Relaxed structures: Ti5ZrN6

The amount of B in Ti5ZrN6 was varied, by putting it in place of one N atom (site 3 of 3) in cells of 36 and 12 atoms. In each cell the atoms and the lattice relaxed.

Ti5ZrN6 (P-3m1), relaxed in r2SCAN (VASP):
{"group": "P-3m1", "cell": {"a": 3.041, "c": 14.907}, "sites": [["N", "2c", 0, 0, 0.2438], ["N", "2d", "1/3", "2/3", 0.4053], ["N", "2d", "1/3", "2/3", 0.9188], ["Ti", "1a", 0, 0, 0], ["Ti", "2d", "1/3", "2/3", 0.1627], ["Ti", "2d", "1/3", "2/3", 0.6744], ["Zr", "1b", 0, 0, 0.5]]}

B substituting for N (site 3 of 3) in Ti5ZrN6 (P-3m1), 5.56% B, relaxed in r2SCAN (VASP):
{"group": "P31m", "cell": {"a": 5.285, "c": 14.96}, "sites": [["B", "1a", 0, 0, 0.5938], ["N", "1a", 0, 0, 0.0813], ["N", "2b", "1/3", "2/3", 0.0813], ["N", "2b", "1/3", "2/3", 0.5947], ["N", "3c", 0, 0.3316, 0.4038], ["N", "3c", 0, 0.3339, 0.9195], ["N", "3c", 0, 0.6659, 0.2431], ["N", "3c", 0, 0.6681, 0.7582], ["Ti", "1a", 0, 0, 0.3232], ["Ti", "1a", 0, 0, 0.8405], ["Ti", "2b", "1/3", "2/3", 0.3245], ["Ti", "2b", "1/3", "2/3", 0.8379], ["Ti", "3c", 0, 0.3321, 0.6745], ["Ti", "3c", 0, 0.3338, 0.1628], ["Ti", "3c", 0, 0.6656, 0.9999], ["Zr", "3c", 0, 0.6645, 0.4996]]}

B substituting for N (site 3 of 3) in Ti5ZrN6 (P-3m1), 5.56% B, relaxed in PBE (VASP):
{"group": "P31m", "cell": {"a": 5.298, "c": 14.986}, "sites": [["B", "1a", 0, 0, 0.5938], ["N", "1a", 0, 0, 0.0813], ["N", "2b", "1/3", "2/3", 0.0813], ["N", "2b", "1/3", "2/3", 0.5945], ["N", "3c", 0, 0.3314, 0.404], ["N", "3c", 0, 0.3338, 0.9195], ["N", "3c", 0, 0.6659, 0.2431], ["N", "3c", 0, 0.6682, 0.7581], ["Ti", "1a", 0, 0, 0.3234], ["Ti", "1a", 0, 0, 0.8401], ["Ti", "2b", "1/3", "2/3", 0.3244], ["Ti", "2b", "1/3", "2/3", 0.838], ["Ti", "3c", 0, 0.3336, 0.6749], ["Ti", "3c", 0, 0.3336, 0.1628], ["Ti", "3c", 0, 0.6659, 0.9999], ["Zr", "3c", 0, 0.6637, 0.4994]]}

B substituting for N (site 3 of 3) in Ti5ZrN6 (P-3m1), 16.7% B, relaxed in r2SCAN (VASP):
12
Lattice="3.0691 0 0 -1.5346 2.6579 0 0 0 15.1325" pbc="T T T"
Ti 0 0 0.016
N 1.535 0.886 1.23
Ti 0 1.772 2.446
N 0 0 3.64
Ti 1.535 0.886 4.829
N 0 1.772 6.04
Zr 0 0 7.479
B 1.535 0.886 8.989
Ti 0 1.772 10.295
N 0 0 11.554
Ti 1.535 0.886 12.757
N 0 1.772 13.951

B substituting for N (site 3 of 3) in Ti5ZrN6 (P-3m1), 16.7% B, relaxed in PBE (VASP):
12
Lattice="3.0746 0 0 -1.5373 2.6627 0 0 0 15.1677" pbc="T T T"
Ti 0 0 0.016
N 1.537 0.888 1.232
Ti 0 1.775 2.453
N 0 0 3.648
Ti 1.537 0.888 4.838
N 0 1.775 6.059
Zr 0 0 7.488
B 1.537 0.888 9.01
Ti 0 1.775 10.331
N 0 0 11.574
Ti 1.537 0.888 12.79
N 0 1.775 13.984
